Relaxed structures: WSi2

Films of WSi2 with (110) faces were cut to different thicknesses. Each has the bulk's composition, and bare surfaces. The in-plane lattice was held at the bulk's, and all atoms relaxed.

The (110) surface of WSi2 (I4/mmm), 4.5 Å film, relaxed in PBEsol (VASP):
6
Lattice="4.5186 0.0004 0 -2.2469 3.9204 0 0 0 15.2655" pbc="T T F"
Si 3.407 0.644 6.415
Si -1.135 3.276 6.415
W 1.136 1.96 6.668
W 0 0 8.598
Si 2.247 1.316 8.85
Si 0.024 2.604 8.85
